Computed properties of ScPd2Mg2 (P-3m1)

ScPd2Mg2 was built from ScPd2In2 (P-3m1) by replacing In by Mg.

r2SCAN: meta-GGA DFT (our DFT code), gave the structure
HSE06: hybrid DFT (our DFT code), relaxed for itself

Computing times, on virtual CPUs of a shared AMD EPYC server
Method | k-points | One run
r2SCAN (our DFT code) | 9×9×7 | 30 s on 1 CPU
SCAN+rVV10 (VASP) | 9×9×7 | not given
revTPSS (VASP) | 9×9×7 | not given
HSE06 (our DFT code) | 7×7×6 | 39 s on 4 CPUs
One run is the wall time to compute the 5-atom cell from scratch, at fixed geometry with those k-points, plus any analysis of its bands, orbitals and charges, which differs between methods.

The plasma energy is the unscreened one, from the bands' slopes on the Fermi surface, which was sampled on a fine grid of its own, and not on the k-mesh. It is not the plasmon's energy, which is shifted by transitions between bands. Among metals that have been measured, Drude fits to optical data mostly come within 10% of such values for simple and noble metals. They are up to about 40% lower for transition metals and their compounds, and lower still for strongly correlated ones. The mean over directions is a root mean square. The resistivity is only the part that phonons cause in a perfect, ordered crystal, by the Boltzmann equation with harmonic phonons and no thermal expansion. In tests, half of 74 compounds measured 1.1 to 2 times r2SCAN's value, or 1.2 to 2.1 times PBEsol's, in part from their defects. A quarter measured more, carbides often several times as much, and a few about a third less than was computed. The mean over directions is the inverse of the mean conductivity, and is near a polycrystal's value. HSE06 tends to make a metal's bands too wide and its moments too large, so a GGA is often nearer to measurement.

The crystal is trigonal, P-3m1 (No. 164), with a = 4.515 Å, c = 5.514 Å. Its sites are Sc 1a (0, 0, 0); Pd 2d (1/3, 2/3, 0.145); Mg 2d (2/3, 1/3, 0.358).

Property | Method and value
Formation energy (eV/atom) | r2SCAN gives −0.625, HSE06 gives −0.731
Volume per atom (Å³) | r2SCAN gives 19.47, HSE06 gives 19.63
Resistivity from phonons at 300 K (mean over directions), in μΩ cm | r2SCAN gives 14.7
Drude plasma energy (mean over directions), in eV | r2SCAN gives 5.10

It has no band gap in r2SCAN. It has none in HSE06 either.

At 0 K, r2SCAN finds no imaginary vibration in a supercell of 90 atoms.